Relaxed structures: In5P2AsSb2

In In5P2AsSb2, one P atom in 6 was replaced by O, Si or Se. All runs used one cell of 30 atoms, in which the atoms and the lattice relaxed.

In5P2AsSb2 (Cm), relaxed in r2SCAN+D3(BJ)-ATM:
{"group": "Cm", "cell": {"a": 7.554, "b": 21.907, "c": 4.359, "beta": 125.22}, "sites": [["As", "2a", 0.2524, 0.5, 0.7524], ["In", "2a", 0.0066, 0.5, 0.0066], ["In", "4b", 0.0202, 0.0943, 0.0201], ["In", "4b", 0.4743, 0.1896, 0.9744], ["P", "4b", 0.2485, 0.0924, 0.7485], ["Sb", "4b", 0.2524, 0.302, 0.7525]]}

O substituting for P in In5P2AsSb2 (Cm), 1 in 6, relaxed in r2SCAN:
30
Lattice="-4.3767 0.0007 -6.1108 -8.7324 -0.0001 6.096 2.1878 10.9025 3.0545" pbc="T T T"
In -2.168 4.11 -2.887
Sb -6.514 6.615 -1.617
P -6.568 1.995 -1.498
P -2.179 1.954 -1.487
Sb -2.165 6.632 -1.546
As -2.185 10.831 -1.548
In -8.764 2.034 -0.096
In -4.379 2.071 -0.106
In -4.37 10.895 -0.054
In -8.71 6.805 0.09
In -4.369 6.767 0.132
In -0.028 10.719 0.089
In -0.034 7.018 0.28
Sb -8.724 4.343 1.491
Sb -4.383 4.337 1.547
Sb 0.01 4.407 1.519
P -8.769 8.886 1.535
P -4.324 8.883 1.532
O -0.024 8.923 1.488
In -11.123 8.837 2.748
In -1.991 8.845 2.747
In -6.544 8.838 2.913
In -2.174 4.113 3.211
In -6.582 4.154 3.244
As -2.139 10.85 4.505
P -6.54 1.99 4.577
Sb -6.605 6.623 4.627
As -6.588 10.856 4.617
In -8.703 2.063 6.012
In -4.34 10.863 6.026

O substituting for P in In5P2AsSb2 (Cm), 1 in 6, relaxed in PBEsol:
30
Lattice="-4.3557 0.0011 -6.075 -8.6906 -0.0005 6.0602 2.1773 10.8501 3.0359" pbc="T T T"
In -2.156 4.084 -2.874
Sb -6.486 6.575 -1.615
P -2.167 1.946 -1.473
P -6.536 1.978 -1.483
Sb -2.154 6.595 -1.543
As -2.17 10.777 -1.537
In -8.723 2.027 -0.095
In -4.358 2.065 -0.103
In -4.349 10.84 -0.055
In -4.351 6.742 0.127
In -8.67 6.786 0.084
In -0.024 10.673 0.088
In -0.039 6.994 0.278
Sb -8.681 4.333 1.474
Sb -4.365 4.325 1.538
Sb 0.008 4.398 1.506
P -8.73 8.847 1.535
P -4.304 8.841 1.527
O -0.004 8.886 1.49
In -11.072 8.793 2.729
In -1.982 8.797 2.725
In -6.512 8.788 2.895
In -6.555 4.124 3.225
In -2.165 4.08 3.191
As -2.129 10.794 4.476
P -6.509 1.975 4.553
Sb -6.581 6.582 4.6
As -6.555 10.803 4.589
In -8.66 2.057 5.979
In -4.317 10.807 5.99

O substituting for P in In5P2AsSb2 (Cm), 1 in 6, relaxed in r2SCAN+D3(BJ)-ATM:
30
Lattice="-4.3603 0.0008 -6.083 -8.6994 0.0001 6.0679 2.1794 10.8585 3.0406" pbc="T T T"
In -2.16 4.092 -2.874
Sb -6.49 6.59 -1.611
P -2.17 1.944 -1.479
P -6.543 1.984 -1.488
Sb -2.156 6.606 -1.542
As -2.174 10.786 -1.54
In -8.732 2.024 -0.095
In -4.362 2.063 -0.105
In -4.353 10.851 -0.055
In -4.352 6.74 0.133
In -8.677 6.78 0.09
In -0.027 10.676 0.086
In -0.037 6.992 0.281
Sb -8.69 4.326 1.482
Sb -4.367 4.32 1.541
Sb 0.009 4.391 1.51
P -4.308 8.848 1.528
P -8.737 8.853 1.531
O -0.021 8.891 1.482
In -11.084 8.803 2.73
In -1.986 8.809 2.732
In -6.52 8.801 2.898
In -6.559 4.136 3.231
In -2.166 4.094 3.199
As -2.13 10.805 4.484
P -6.515 1.979 4.556
Sb -6.583 6.596 4.606
As -6.563 10.812 4.597
In -8.669 2.055 5.984
In -4.322 10.818 5.995

O substituting for P in In5P2AsSb2 (Cm), 1 in 6, relaxed in HSE06:
30
Lattice="-4.366 0.0008 -6.1108 -8.7143 -0.0014 6.0982 2.1835 10.8922 3.0536" pbc="T T T"
In -2.16 4.111 -2.881
Sb -6.497 6.606 -1.617
Sb -2.162 6.632 -1.554
As -2.177 10.812 -1.551
P -6.552 1.995 -1.499
P -2.171 1.956 -1.484
In -8.744 2.034 -0.095
In -4.367 2.07 -0.104
In -4.357 10.883 -0.051
In -8.691 6.791 0.085
In -4.357 6.758 0.132
In -0.027 10.708 0.1
In -0.04 7.008 0.285
Sb -8.707 4.337 1.493
Sb -4.371 4.333 1.547
Sb 0.016 4.4 1.521
P -8.748 8.874 1.524
P -4.313 8.87 1.531
O -0.032 8.908 1.488
In -11.087 8.827 2.749
In -1.995 8.833 2.752
In -6.533 8.826 2.913
In -2.165 4.11 3.209
In -6.567 4.155 3.242
As -2.134 10.84 4.504
P -6.528 1.994 4.576
Sb -6.596 6.62 4.628
As -6.575 10.844 4.614
In -8.683 2.06 6.021
In -4.333 10.857 6.026

Si substituting for P in In5P2AsSb2 (Cm), 1 in 6, relaxed in r2SCAN:
30
Lattice="-4.3746 -0.0085 -6.2135 -8.7302 0.0081 6.2002 2.1877 11.0192 3.1215" pbc="T T T"
As -4.353 -0.002 -4.667
In -2.207 4.202 -2.936
P -6.542 2.039 -1.56
P -2.187 2.061 -1.561
Sb -6.571 6.66 -1.561
Sb -2.158 6.652 -1.566
In -8.728 2.074 -0.143
In -4.361 2.065 -0.122
In -4.364 11.01 -0.037
In -8.758 6.838 0.178
In -4.363 6.845 0.154
In 0.002 6.831 0.202
As -8.732 0.011 1.519
Sb 0.003 4.338 1.518
Sb -8.741 4.355 1.53
Sb -4.354 4.365 1.525
P -8.722 8.975 1.576
P -4.378 8.974 1.572
Si 0.011 8.97 1.582
In -6.548 8.943 2.992
In -10.924 8.961 2.979
In -2.18 8.955 2.969
In -6.546 4.174 3.254
In -2.176 4.2 3.275
Sb -6.553 6.636 4.632
P -6.552 2.044 4.663
As -2.193 11.016 4.667
In -8.75 2.064 6.075
In -8.725 11.018 6.197
In -4.372 11.022 6.188

Si substituting for P in In5P2AsSb2 (Cm), 1 in 6, relaxed in PBEsol:
30
Lattice="-4.3517 -0.008 -6.1808 -8.681 0.0065 6.1652 2.1772 10.9613 3.1037" pbc="T T T"
As -4.328 -0.002 -4.641
In -2.198 4.175 -2.921
P -6.505 2.025 -1.551
P -2.176 2.048 -1.55
Sb -6.536 6.621 -1.558
Sb -2.142 6.614 -1.562
In -8.679 2.066 -0.145
In -4.338 2.055 -0.122
In -4.339 10.951 -0.038
In -4.338 6.815 0.147
In -8.711 6.807 0.175
In 0.003 6.801 0.201
As -8.684 0.01 1.511
Sb -8.694 4.336 1.517
Sb -4.329 4.348 1.511
Sb 0.003 4.321 1.506
P -8.673 8.93 1.568
P -4.353 8.928 1.563
Si 0.014 8.93 1.578
In -10.858 8.91 2.961
In -6.51 8.891 2.973
In -2.17 8.903 2.952
In -6.523 0.002 3.052
In -6.508 4.145 3.233
In -2.163 4.172 3.255
P -6.515 2.03 4.641
Sb -6.516 6.594 4.603
As -2.179 10.955 4.641
In -8.702 2.053 6.04
In -8.675 10.962 6.16

Si substituting for P in In5P2AsSb2 (Cm), 1 in 6, relaxed in r2SCAN+D3(BJ)-ATM:
30
Lattice="-4.3559 -0.0091 -6.188 -8.6933 0.0099 6.1751 2.1773 10.9761 3.1107" pbc="T T T"
As -4.334 -0.003 -4.646
In -2.198 4.185 -2.923
P -6.514 2.029 -1.553
P -2.178 2.051 -1.554
Sb -6.544 6.634 -1.554
Sb -2.148 6.625 -1.559
In -8.691 2.067 -0.143
In -4.343 2.057 -0.122
In -4.347 10.967 -0.036
In -8.723 6.813 0.18
In -4.345 6.82 0.156
In 0.002 6.806 0.204
As -8.695 0.012 1.514
Sb -8.704 4.338 1.522
Sb -4.336 4.349 1.517
Sb 0.002 4.321 1.51
P -8.686 8.942 1.573
P -4.361 8.941 1.569
Si 0.01 8.936 1.58
In -10.877 8.928 2.969
In -6.522 8.908 2.982
In -2.173 8.922 2.959
In -6.518 4.157 3.242
In -2.167 4.184 3.264
P -6.524 2.035 4.646
Sb -6.527 6.609 4.613
As -2.185 10.974 4.651
In -8.713 2.057 6.05
In -8.688 10.977 6.172
In -4.355 10.98 6.165

Si substituting for P in In5P2AsSb2 (Cm), 1 in 6, relaxed in HSE06:
30
Lattice="-4.3411 -0.0039 -6.2294 -8.6887 0.0027 6.234 2.1716 11.0189 3.1209" pbc="T T T"
As -4.325 0.005 -4.684
In -2.189 4.2 -2.933
P -6.504 2.04 -1.561
P -2.175 2.063 -1.567
Sb -6.535 6.659 -1.569
Sb -2.144 6.656 -1.581
In -8.676 2.072 -0.133
In -4.334 2.06 -0.119
In -4.337 11.01 -0.039
In -8.703 6.835 0.201
In -4.335 6.842 0.169
In 0.014 6.83 0.211
As -8.686 0.014 1.529
Sb -0.002 4.341 1.517
Sb -8.698 4.354 1.541
Sb -4.333 4.361 1.527
P -8.677 8.977 1.581
P -4.356 8.975 1.571
Si 0.003 8.98 1.573
In -6.512 8.945 3.003
In -10.864 8.96 2.999
In -2.167 8.954 2.982
In -6.525 0.002 3.088
In -6.509 4.17 3.279
In -2.164 4.194 3.295
Sb -6.52 6.634 4.64
P -6.524 2.042 4.685
As -2.19 11.016 4.676
In -8.709 2.057 6.109
In -8.681 11.014 6.219

Se substituting for P in In5P2AsSb2 (Cm), 1 in 6, relaxed in r2SCAN:
30
Lattice="-4.462 0.0019 -6.2301 -8.8337 -0.0013 6.1657 2.2305 11.047 3.1121" pbc="T T T"
As -4.465 0.017 -4.693
In -6.682 0.01 -3.17
In -2.221 4.189 -2.963
P -6.659 2.046 -1.58
Sb -6.645 6.646 -1.583
Sb -2.246 6.66 -1.559
P -2.219 2.058 -1.537
In -8.868 2.092 -0.177
In -4.458 2.09 -0.169
In 0.004 6.719 0.081
In -8.859 6.835 0.121
In -4.456 6.848 0.15
As -8.831 0.004 1.488
As -4.422 0.024 1.518
Sb -8.84 4.367 1.513
Sb -4.422 4.366 1.516
P -8.814 9.008 1.484
P -4.455 9.008 1.522
Sb 0.018 4.333 1.577
Se 0.009 9.006 1.56
In -11.065 0.139 2.923
In -6.65 8.97 2.936
In -6.633 0.031 3.039
In -10.915 8.956 2.985
In -2.365 8.955 3.049
In -6.631 4.195 3.225
In -2.227 4.18 3.236
P -6.613 2.056 4.64
Sb -6.583 6.681 4.606
In -8.831 2.086 6.018

Se substituting for P in In5P2AsSb2 (Cm), 1 in 6, relaxed in PBEsol:
30
Lattice="-4.4396 0.0018 -6.1994 -8.7787 -0.0014 6.1278 2.2195 10.9941 3.0967" pbc="T T T"
As -4.444 0.019 -4.671
In -6.647 0.011 -3.156
In -2.207 4.159 -2.95
P -6.622 2.033 -1.572
Sb -6.606 6.605 -1.581
Sb -2.235 6.618 -1.555
P -2.207 2.045 -1.525
In -8.819 2.083 -0.18
In -4.434 2.084 -0.172
In 0.008 6.697 0.079
In -8.807 6.811 0.116
In -4.432 6.823 0.148
As -8.776 0.003 1.474
As -4.394 0.026 1.507
Sb -8.784 4.352 1.494
Sb -4.396 4.351 1.501
P -8.761 8.969 1.472
P -4.428 8.969 1.514
Sb 0.019 4.318 1.566
Se 0.011 8.965 1.557
In -11 0.135 2.903
In -6.612 8.924 2.917
In -6.593 0.031 3.019
In -10.851 8.908 2.965
In -2.349 8.908 3.033
In -6.592 4.167 3.205
In -2.215 4.151 3.216
P -6.571 2.043 4.615
Sb -6.535 6.644 4.571
In -8.776 2.081 5.981

Se substituting for P in In5P2AsSb2 (Cm), 1 in 6, relaxed in r2SCAN+D3(BJ)-ATM:
30
Lattice="-4.4453 0.0015 -6.197 -8.8133 -0.001 6.1421 2.2222 10.9886 3.0961" pbc="T T T"
As -4.45 0.015 -4.667
In -6.66 0.01 -3.156
In -2.213 4.166 -2.941
P -6.639 2.033 -1.565
Sb -6.627 6.611 -1.571
P -2.212 2.043 -1.522
Sb -2.239 6.626 -1.549
In -8.84 2.08 -0.173
In -4.444 2.078 -0.169
In 0.003 6.687 0.086
In -8.832 6.799 0.126
In -4.442 6.814 0.151
As -8.809 0.003 1.49
As -4.411 0.023 1.515
Sb -8.82 4.343 1.515
Sb -4.412 4.343 1.512
P -8.79 8.962 1.485
P -4.445 8.962 1.519
Sb 0.017 4.309 1.572
Se 0.007 8.962 1.555
In -11.038 0.139 2.913
In -6.631 8.922 2.923
In -6.614 0.032 3.024
In -10.888 8.909 2.971
In -2.357 8.908 3.028
In -6.613 4.172 3.214
In -2.222 4.156 3.221
P -6.599 2.044 4.627
Sb -6.573 6.647 4.592
In -8.81 2.075 5.994

Se substituting for P in In5P2AsSb2 (Cm), 1 in 6, relaxed in HSE06:
30
Lattice="-4.443 0.0025 -6.2178 -8.8486 -0.0028 6.1913 2.2217 11.0287 3.1042" pbc="T T T"
As -4.453 0.016 -4.683
In -6.667 0.01 -3.149
In -2.208 4.186 -2.957
P -6.654 2.05 -1.561
Sb -6.645 6.635 -1.562
Sb -2.242 6.649 -1.555
P -2.216 2.061 -1.528
In -8.86 2.091 -0.152
In -4.451 2.089 -0.155
In 0.008 6.704 0.078
In -8.854 6.819 0.143
In -4.449 6.833 0.154
As -8.835 0.004 1.51
As -4.429 0.022 1.53
Sb -8.848 4.36 1.541
Sb -4.43 4.361 1.532
P -8.82 8.987 1.509
P -4.462 8.986 1.533
Sb 0.011 4.327 1.58
Se 0.002 8.98 1.559
In -11.067 0.135 2.961
In -10.916 8.938 3.011
In -2.369 8.937 3.049
In -6.652 8.952 2.95
In -6.637 0.031 3.062
In -6.635 4.191 3.24
In -2.23 4.177 3.238
Sb -6.6 6.67 4.626
P -6.629 2.06 4.661
In -8.842 2.083 6.047
